Relaxed structures: MoSi2C3

In MoSi2C3, every Mo atom was replaced by Nb, Ta or W. Each began in the structure of MoSi2C3, and the atoms and the lattice relaxed within its symmetry.

MoSi2C3 (P63mc), relaxed in LDA (GPAW):
{"group": "P6_3mc", "cell": {"a": 3.07, "c": 16.019}, "sites": [["C", "2a", 0, 0, 0.3655], ["C", "2b", "1/3", "2/3", 0.0531], ["C", "2b", "1/3", "2/3", 0.7089], ["Mo", "2a", 0, 0, 0.4957], ["Si", "2b", "1/3", "2/3", 0.1715], ["Si", "2b", "1/3", "2/3", 0.8284]]}

MoSi2C3 (P63mc), relaxed in r2SCAN+SOC (our DFT code):
{"group": "P6_3mc", "cell": {"a": 3.097, "c": 16.15}, "sites": [["C", "2a", 0, 0, 0.3645], ["C", "2b", "1/3", "2/3", 0.0537], ["C", "2b", "1/3", "2/3", 0.7087], ["Mo", "2a", 0, 0, 0.4962], ["Si", "2b", "1/3", "2/3", 0.1718], ["Si", "2b", "1/3", "2/3", 0.8282]]}

MoSi2C3 (P63mc), relaxed in MS-PBEl (VASP):
{"group": "P6_3mc", "cell": {"a": 3.102, "c": 16.212}, "sites": [["C", "2a", 0, 0, 0.3643], ["C", "2b", "1/3", "2/3", 0.054], ["C", "2b", "1/3", "2/3", 0.7088], ["Mo", "2a", 0, 0, 0.4957], ["Si", "2b", "1/3", "2/3", 0.1719], ["Si", "2b", "1/3", "2/3", 0.8284]]}

MoSi2C3 (P63mc), relaxed in HSE12+SOC (our DFT code):
{"group": "P6_3mc", "cell": {"a": 3.081, "c": 16.075}, "sites": [["C", "2a", 0, 0, 0.3649], ["C", "2b", "1/3", "2/3", 0.0529], ["C", "2b", "1/3", "2/3", 0.7087], ["Mo", "2a", 0, 0, 0.4962], ["Si", "2b", "1/3", "2/3", 0.172], ["Si", "2b", "1/3", "2/3", 0.8284]]}

MoSi2C3 (P63mc), relaxed in HSE06 (our DFT code):
{"group": "P6_3mc", "cell": {"a": 3.086, "c": 16.099}, "sites": [["C", "2a", 0, 0, 0.365], ["C", "2b", "1/3", "2/3", 0.053], ["C", "2b", "1/3", "2/3", 0.7087], ["Mo", "2a", 0, 0, 0.4961], ["Si", "2b", "1/3", "2/3", 0.1719], ["Si", "2b", "1/3", "2/3", 0.8284]]}

MoSi2C3 (P63mc), relaxed in optB88-vdW (CP2K):
{"group": "P6_3mc", "cell": {"a": 3.105, "c": 16.247}, "sites": [["C", "2a", 0, 0, 0.3641], ["C", "2b", "1/3", "2/3", 0.0543], ["C", "2b", "1/3", "2/3", 0.7088], ["Mo", "2a", 0, 0, 0.4958], ["Si", "2b", "1/3", "2/3", 0.1718], ["Si", "2b", "1/3", "2/3", 0.8282]]}

NbSi2C3 (P63mc), relaxed in PBEsol (our DFT code):
{"group": "P6_3mc", "cell": {"a": 3.146, "c": 16.138}, "sites": [["C", "2a", 0, 0, 0.3634], ["C", "2b", "1/3", "2/3", 0.0545], ["C", "2b", "1/3", "2/3", 0.7087], ["Nb", "2a", 0, 0, 0.4967], ["Si", "2b", "1/3", "2/3", 0.172], ["Si", "2b", "1/3", "2/3", 0.8278]]}

NbSi2C3 (P63mc), relaxed in LDA (GPAW):
{"group": "P6_3mc", "cell": {"a": 3.127, "c": 16.028}, "sites": [["C", "2a", 0, 0, 0.3638], ["C", "2b", "1/3", "2/3", 0.054], ["C", "2b", "1/3", "2/3", 0.7087], ["Nb", "2a", 0, 0, 0.4967], ["Si", "2b", "1/3", "2/3", 0.1718], ["Si", "2b", "1/3", "2/3", 0.828]]}

NbSi2C3 (P63mc), relaxed in r2SCAN+SOC (our DFT code):
{"group": "P6_3mc", "cell": {"a": 3.156, "c": 16.18}, "sites": [["C", "2a", 0, 0, 0.363], ["C", "2b", "1/3", "2/3", 0.0549], ["C", "2b", "1/3", "2/3", 0.7087], ["Nb", "2a", 0, 0, 0.4971], ["Si", "2b", "1/3", "2/3", 0.1719], ["Si", "2b", "1/3", "2/3", 0.8274]]}

NbSi2C3 (P63mc), relaxed in MS-PBEl (VASP):
{"group": "P6_3mc", "cell": {"a": 3.162, "c": 16.214}, "sites": [["C", "2a", 0, 0, 0.3632], ["C", "2b", "1/3", "2/3", 0.0547], ["C", "2b", "1/3", "2/3", 0.7087], ["Nb", "2a", 0, 0, 0.4969], ["Si", "2b", "1/3", "2/3", 0.1719], ["Si", "2b", "1/3", "2/3", 0.8277]]}

NbSi2C3 (P63mc), relaxed in HSE12+SOC (our DFT code):
{"group": "P6_3mc", "cell": {"a": 3.148, "c": 16.076}, "sites": [["C", "2a", 0, 0, 0.3636], ["C", "2b", "1/3", "2/3", 0.0541], ["C", "2b", "1/3", "2/3", 0.7086], ["Nb", "2a", 0, 0, 0.4974], ["Si", "2b", "1/3", "2/3", 0.172], ["Si", "2b", "1/3", "2/3", 0.8276]]}

NbSi2C3 (P63mc), relaxed in HSE06 (our DFT code):
{"group": "P6_3mc", "cell": {"a": 3.151, "c": 16.104}, "sites": [["C", "2a", 0, 0, 0.3635], ["C", "2b", "1/3", "2/3", 0.0541], ["C", "2b", "1/3", "2/3", 0.7086], ["Nb", "2a", 0, 0, 0.4973], ["Si", "2b", "1/3", "2/3", 0.172], ["Si", "2b", "1/3", "2/3", 0.8276]]}

TaSi2C3 (P63mc), relaxed in PBEsol (our DFT code):
{"group": "P6_3mc", "cell": {"a": 3.152, "c": 16.099}, "sites": [["C", "2a", 0, 0, 0.364], ["C", "2b", "1/3", "2/3", 0.0539], ["C", "2b", "1/3", "2/3", 0.7085], ["Si", "2b", "1/3", "2/3", 0.1719], ["Si", "2b", "1/3", "2/3", 0.8278], ["Ta", "2a", 0, 0, 0.497]]}

TaSi2C3 (P63mc), relaxed in LDA (GPAW):
{"group": "P6_3mc", "cell": {"a": 3.133, "c": 16.007}, "sites": [["C", "2a", 0, 0, 0.3642], ["C", "2b", "1/3", "2/3", 0.0537], ["C", "2b", "1/3", "2/3", 0.7085], ["Si", "2b", "1/3", "2/3", 0.1718], ["Si", "2b", "1/3", "2/3", 0.8279], ["Ta", "2a", 0, 0, 0.497]]}

TaSi2C3 (P63mc), relaxed in r2SCAN+SOC (our DFT code):
{"group": "P6_3mc", "cell": {"a": 3.158, "c": 16.132}, "sites": [["C", "2a", 0, 0, 0.3638], ["C", "2b", "1/3", "2/3", 0.0542], ["C", "2b", "1/3", "2/3", 0.7085], ["Si", "2b", "1/3", "2/3", 0.1718], ["Si", "2b", "1/3", "2/3", 0.8275], ["Ta", "2a", 0, 0, 0.4974]]}

TaSi2C3 (P63mc), relaxed in MS-PBEl (VASP):
{"group": "P6_3mc", "cell": {"a": 3.165, "c": 16.181}, "sites": [["C", "2a", 0, 0, 0.3637], ["C", "2b", "1/3", "2/3", 0.0542], ["C", "2b", "1/3", "2/3", 0.7085], ["Si", "2b", "1/3", "2/3", 0.1719], ["Si", "2b", "1/3", "2/3", 0.8277], ["Ta", "2a", 0, 0, 0.4972]]}

TaSi2C3 (P63mc), relaxed in HSE12+SOC (our DFT code):
{"group": "P6_3mc", "cell": {"a": 3.152, "c": 16.071}, "sites": [["C", "2a", 0, 0, 0.3638], ["C", "2b", "1/3", "2/3", 0.054], ["C", "2b", "1/3", "2/3", 0.7084], ["Si", "2b", "1/3", "2/3", 0.172], ["Si", "2b", "1/3", "2/3", 0.8275], ["Ta", "2a", 0, 0, 0.4975]]}

TaSi2C3 (P63mc), relaxed in HSE06 (our DFT code):
{"group": "P6_3mc", "cell": {"a": 3.157, "c": 16.09}, "sites": [["C", "2a", 0, 0, 0.3639], ["C", "2b", "1/3", "2/3", 0.0539], ["C", "2b", "1/3", "2/3", 0.7084], ["Si", "2b", "1/3", "2/3", 0.1719], ["Si", "2b", "1/3", "2/3", 0.8275], ["Ta", "2a", 0, 0, 0.4975]]}

TaSi2C3 (P63mc), relaxed in optB88-vdW (CP2K):
{"group": "P6_3mc", "cell": {"a": 3.167, "c": 16.192}, "sites": [["C", "2a", 0, 0, 0.3639], ["C", "2b", "1/3", "2/3", 0.0541], ["C", "2b", "1/3", "2/3", 0.7085], ["Si", "2b", "1/3", "2/3", 0.1716], ["Si", "2b", "1/3", "2/3", 0.8277], ["Ta", "2a", 0, 0, 0.4973]]}

WSi2C3 (P63mc), relaxed in r2SCAN (our DFT code):
{"group": "P6_3mc", "cell": {"a": 3.092, "c": 16.207}, "sites": [["C", "2a", 0, 0, 0.3645], ["C", "2b", "1/3", "2/3", 0.0544], ["C", "2b", "1/3", "2/3", 0.7088], ["Si", "2b", "1/3", "2/3", 0.172], ["Si", "2b", "1/3", "2/3", 0.8277], ["W", "2a", 0, 0, 0.4956]]}

WSi2C3 (P63mc), relaxed in PBEsol (our DFT code):
{"group": "P6_3mc", "cell": {"a": 3.084, "c": 16.188}, "sites": [["C", "2a", 0, 0, 0.3649], ["C", "2b", "1/3", "2/3", 0.0543], ["C", "2b", "1/3", "2/3", 0.7089], ["Si", "2b", "1/3", "2/3", 0.172], ["Si", "2b", "1/3", "2/3", 0.8279], ["W", "2a", 0, 0, 0.4951]]}

WSi2C3 (P63mc), relaxed in LDA (GPAW):
{"group": "P6_3mc", "cell": {"a": 3.068, "c": 16.085}, "sites": [["C", "2a", 0, 0, 0.3654], ["C", "2b", "1/3", "2/3", 0.0538], ["C", "2b", "1/3", "2/3", 0.7089], ["Si", "2b", "1/3", "2/3", 0.1718], ["Si", "2b", "1/3", "2/3", 0.828], ["W", "2a", 0, 0, 0.4952]]}

WSi2C3 (P63mc), relaxed in r2SCAN+SOC (our DFT code):
{"group": "P6_3mc", "cell": {"a": 3.091, "c": 16.209}, "sites": [["C", "2a", 0, 0, 0.3645], ["C", "2b", "1/3", "2/3", 0.0546], ["C", "2b", "1/3", "2/3", 0.7088], ["Si", "2b", "1/3", "2/3", 0.172], ["Si", "2b", "1/3", "2/3", 0.8277], ["W", "2a", 0, 0, 0.4955]]}

WSi2C3 (P63mc), relaxed in MS-PBEl (VASP):
{"group": "P6_3mc", "cell": {"a": 3.096, "c": 16.273}, "sites": [["C", "2a", 0, 0, 0.3642], ["C", "2b", "1/3", "2/3", 0.0548], ["C", "2b", "1/3", "2/3", 0.7089], ["Si", "2b", "1/3", "2/3", 0.1721], ["Si", "2b", "1/3", "2/3", 0.8279], ["W", "2a", 0, 0, 0.4951]]}

WSi2C3 (P63mc), relaxed in HSE12+SOC (our DFT code):
{"group": "P6_3mc", "cell": {"a": 3.08, "c": 16.15}, "sites": [["C", "2a", 0, 0, 0.3646], ["C", "2b", "1/3", "2/3", 0.0542], ["C", "2b", "1/3", "2/3", 0.7088], ["Si", "2b", "1/3", "2/3", 0.1722], ["Si", "2b", "1/3", "2/3", 0.8277], ["W", "2a", 0, 0, 0.4955]]}

WSi2C3 (P63mc), relaxed in HSE06 (our DFT code):
{"group": "P6_3mc", "cell": {"a": 3.084, "c": 16.171}, "sites": [["C", "2a", 0, 0, 0.3647], ["C", "2b", "1/3", "2/3", 0.054], ["C", "2b", "1/3", "2/3", 0.7088], ["Si", "2b", "1/3", "2/3", 0.1722], ["Si", "2b", "1/3", "2/3", 0.8278], ["W", "2a", 0, 0, 0.4956]]}
